Cd2Hg2ZnTe5 (I-4m2)

The starting structure is a calculated one, made by putting other elements into a structure from the Materials Project or the Crystallography Open Database and relaxing it with the learned potential PET-OMat.

How was it computed?
We optimised the atoms and lattice with plane-wave HSE06 in our DFT code, keeping the symmetry. For comparison we relaxed it with r2SCAN (our DFT code) and the machine-learned potential SevenNet-l3i5.

Computing times, on virtual CPUs of a shared AMD EPYC server
Method | k-points | One run
HSE06 (our DFT code) | 6×6×6 | 80 s on 16 CPUs
r2SCAN (our DFT code) | 6×6×6 | 2.6 min on 1 CPU
r2SCAN+D3(BJ)-ATM (our DFT code) | 6×6×6 | 57 s on 2 CPUs
HSEsol (VASP) | 3×3×3 | not given
SevenNet-l3i5 | n/a | under 1 s on 1 CPU
One run is the wall time to compute the 10-atom cell from scratch, at fixed geometry with those k-points, plus any analysis of its bands, orbitals and charges, which differs between methods.

Spin-orbit coupling is left out of the properties listed below, though the crystal holds Hg and Te.

Where are the atoms?
The crystal is tetragonal (I-4m2). Its primitive cell in POSCAR format:
Cd2Hg2ZnTe5
1.0
0 -4.5771 0
-4.5771 0 0
2.2886 -2.2886 -16.2408
Zn Cd Te Hg
1 2 5 2
Direct
0 0 0
0.4041 0.5959 0.1918
0.5959 0.4041 0.8082
0.25 0.25 0.5
0.0443 0.4557 0.9114
0.4557 0.0443 0.0886
0.6472 0.8528 0.7056
0.8528 0.6472 0.2944
0.1987 0.8013 0.6026
0.8013 0.1987 0.3974

What is known of its stability?
At 0 K, PBEsol in our DFT code finds no imaginary vibration at the zone centre.

What does the calculation predict?
Band gap (eV): HSE06 gives 0.81, r2SCAN gives 0.44
Formation energy (eV/atom): HSE06 gives −0.467, r2SCAN gives −0.408, SevenNet-l3i5 gives −0.347
Volume per atom (Å³): HSE06 gives 34.02, r2SCAN gives 33.94, SevenNet-l3i5 gives 35.16
Bulk modulus (GPa): SevenNet-l3i5 gives 35

In HSE06 the gap is direct. PBEsol in our DFT code disagrees on the band gap, giving 0.04 eV. BEEF-vdW typically makes a semiconductor's gap 0.9 eV too narrow. BEEF-vdW in the program VASP disagrees on the band gap, giving 0.09 eV.